Crystal record: MgPt2Sn (I4/mmm)

MgPt2Sn was modelled from MgPt2In (I4/mmm) by replacing In by Sn.

Our DFT code relaxed the cell in r2SCAN, with our DFT code's soft PAW datasets, plane waves to 500 eV, Gaussian smearing of 0.1 eV. A copy was also relaxed with PBEsol (our DFT code) and r2SCAN+SOC (our DFT code).

Computing times, on virtual CPUs of a shared AMD EPYC server
Method | k-points | One run
r2SCAN (our DFT code) | 12×12×12 | 55 s on 1 CPU
r2SCAN (VASP) | 12×12×12 | not given
PBEsol (our DFT code) | 12×12×12 | 36 s on 1 CPU
r2SCAN+SOC (our DFT code) | 12×12×12 | 54 s on 1 CPU
One run is the wall time to compute the 4-atom cell from scratch, at fixed geometry with those k-points, plus any analysis of its bands, orbitals and charges, which differs between methods.

The cell's proportions changed by 28% as it relaxed. To within 0.02 Å, the relaxed crystal has the higher symmetry Fm-3m. In a test of crystals so near a higher symmetry, about one in twenty had stopped over 1 meV per atom short of its minimum. The Fermi velocity is from interpolated bands, which at times puts it 10 to 20% too low. The density of states is a broadened average over interpolated bands, and can be 20% or more from the value at the Fermi level itself.

Formation energy (eV/atom): r2SCAN gives −0.633, PBEsol gives −0.613, r2SCAN+SOC gives −0.580
Volume per atom (Å³): r2SCAN gives 16.81, PBEsol gives 16.64, r2SCAN+SOC gives 16.78
Density of states at E_F (states/eV per atom): r2SCAN gives 0.35, PBEsol gives 0.38, r2SCAN+SOC gives 0.36
Highest phonon at Γ (cm⁻¹): r2SCAN gives 253, PBEsol gives 258
Mean Fermi velocity (10⁵ m/s): r2SCAN gives 9.9, PBEsol gives 9.1, r2SCAN+SOC gives 9.3

It has no band gap in r2SCAN. The hybrid HSE06 in our DFT code has no result, as it relaxes the crystal to another structure. The hybrid HISS+SOC in our DFT code has no result, as its relaxation didn't settle in 14 steps.

At 0 K, r2SCAN finds no imaginary vibration at the zone centre, though PBEsol finds almost no stiffness against one strain.

The crystal is tetragonal (I4/mmm). Its primitive cell in extended XYZ format, in Å:
4
Lattice="-2.2825 2.2825 3.2273 2.2825 -2.2825 3.2273 2.2825 2.2825 -3.2273" pbc="T T T"
Mg 0 0 0
Sn 0 0 3.227
Pt 0 2.283 1.614
Pt 2.283 0 1.614